La2Pd3CuIn4 (P-4m2)

La2Pd3CuIn4 was modelled from La2Pd3CuAl4 (P-4m2) by replacing Al by In.

Method
The geometry is from r2SCAN (VASP, 500 eV cutoff) under symmetry constraints. Values from PBEsol (VASP) and the machine-learned potential PET-OMAD-S follow a separate relaxation.

Computing times, on virtual CPUs of a shared Intel Xeon server
Method | k-points | One run
r2SCAN (VASP) | 7×7×3 | not given
r2SCAN (GPAW) | 7×7×3 | 14 min on 8 CPUs
PBEsol (VASP) | 7×7×3 | not given
rMS-RPBEl (VASP) | 7×7×3 | not given
PET-OMAD-S | n/a | under 1 s on 1 CPU
One run is the wall time to compute the 10-atom cell from scratch, at fixed geometry with those k-points, plus any analysis of its bands, orbitals and charges, which differs between methods.

A machine-learned potential finds that this structure, once disturbed, distorts and gains at least 30 meV per atom. The density of states is a broadened average over interpolated bands, and can be 20% or more from the value at the Fermi level itself.

Structure
The crystal is tetragonal (P-4m2). Its primitive cell in POSCAR format:
La2Pd3CuIn4
1.0
4.641 0 0
0 4.641 0
0 0 10.5409
In Cu Pd La
4 1 3 2
Direct
0.5 0.5 0.5
0 0 0.5
0 0.5 0.8795
0.5 0 0.1205
0.5 0.5 0
0 0 0
0 0.5 0.632
0.5 0 0.368
0 0.5 0.2383
0.5 0 0.7617

Properties
Formation energy (eV/atom): r2SCAN gives −0.656, PBEsol gives −0.567, PET-OMAD-S gives −0.541
Volume per atom (Å³): r2SCAN gives 22.70, PBEsol gives 22.05, PET-OMAD-S gives 22.23
Density of states at E_F (states/eV per atom): r2SCAN gives 0.64, PBEsol gives 0.67

It has no band gap in r2SCAN.

Stability
At 0 K, PET-OMAD-S finds it unstable, with imaginary vibration at the zone centre (down to 54i cm⁻¹).